Relaxed structures: TiNbGe2

Biaxial strain was applied to TiNbGe2 in the (100) plane. Positive strain is tensile. Indices refer to the conventional cell of the ordered crystal (Amm2). On the hexagonal axes of the simpler crystal in which Ti and Nb aren't told apart, (100) is of the type {0001}. The atoms and the rest of the lattice relaxed, so that the only stress is the imposed one.

TiNbGe2 (Amm2), -0.75% biaxial strain in the (100) plane, relaxed in PBEsol (VASP):
{"group": "Amm2", "cell": {"a": 8.451, "b": 3.037, "c": 4.995}, "sites": [["Ge", "4c", 0.2466, 0, 0.6297], ["Nb", "2b", 0.5, 0, 0.9715], ["Ti", "2a", 0, 0, 0.9722]]}

TiNbGe2 (Amm2), +0.75% biaxial strain in the (100) plane, relaxed in PBEsol (VASP):
{"group": "Amm2", "cell": {"a": 8.355, "b": 3.083, "c": 5.07}, "sites": [["Ge", "4c", 0.2468, 0, 0.6291], ["Nb", "2b", 0.5, 0, 0.9721], ["Ti", "2a", 0, 0, 0.9728]]}

TiNbGe2 (Amm2), +1.5% biaxial strain in the (100) plane, relaxed in PBEsol (VASP):
{"group": "Amm2", "cell": {"a": 8.3, "b": 3.106, "c": 5.108}, "sites": [["Ge", "4c", 0.2468, 0, 0.6287], ["Nb", "2b", 0.5, 0, 0.9725], ["Ti", "2a", 0, 0, 0.9731]]}

TiNbGe2 (Amm2), +1.5% biaxial strain in the (100) plane, other dimensions held, relaxed in PBEsol (VASP):
{"group": "Amm2", "cell": {"a": 8.405, "b": 3.106, "c": 5.108}, "sites": [["Ge", "4c", 0.2472, 0, 0.6293], ["Nb", "2b", 0.5, 0, 0.9719], ["Ti", "2a", 0, 0, 0.9724]]}
